Pb2SiGe3 (P3m1)

Pb2SiGe3 was modelled from Sn2SiGe3 (P3m1; itself made from Ge by substitution) by replacing Sn by Pb.

How was it computed?
The geometry is from PBE (GPAW, 550 eV cutoff) under symmetry constraints. Values from the machine-learned potential PET-MAD-S 1.6, r2SCAN (VASP) and LDA (VASP) follow a separate relaxation.

Computing times, on virtual CPUs of a shared server
Method | k-points | One run
PBE (GPAW) | 10×10×4 | 3 min on 2 CPUs
LDA (VASP) | 10×10×4 | not given
r2SCAN (VASP) | 10×10×4 | not given
PET-MAD-S 1.6 | n/a | under 1 s on 1 CPU
One run is the wall time to compute the 6-atom cell from scratch, at fixed geometry with those k-points, plus any analysis of its bands, orbitals and charges, which differs between methods.

The density of states is a broadened average over interpolated bands, and can be 20% or more from the value at the Fermi level itself.

What does the calculation predict?
Method | Formation energy (eV/atom) | Volume per atom (Å³) | Bulk modulus (GPa) | Density of states at E_F (states/eV per atom)
PBE | 0.261 | 29.20 | n/a | 0.16
PET-MAD-S 1.6 | 0.265 | 28.41 | 51 | n/a
r2SCAN | 0.283 | 28.33 | n/a | 0.12
LDA | 0.298 | 27.64 | n/a | 0.15

It has no band gap in PBE.

What is known of its stability?
At 0 K, PET-MAD-S 1.6 finds no imaginary vibration in a supercell of 24 atoms. In PBE it is unstable against its elements.

Where are the atoms?
The crystal is trigonal, P3m1 (No. 156), with a = 4.329 Å, c = 10.797 Å. Its sites are Si 1b (1/3, 2/3, 0.6824); Ge 1a (0, 0, 0.9797), 1c (2/3, 1/3, 0.3323), 1a (0, 0, 0.7476); Pb 1c (2/3, 1/3, 0.0774), 1b (1/3, 2/3, 0.4305).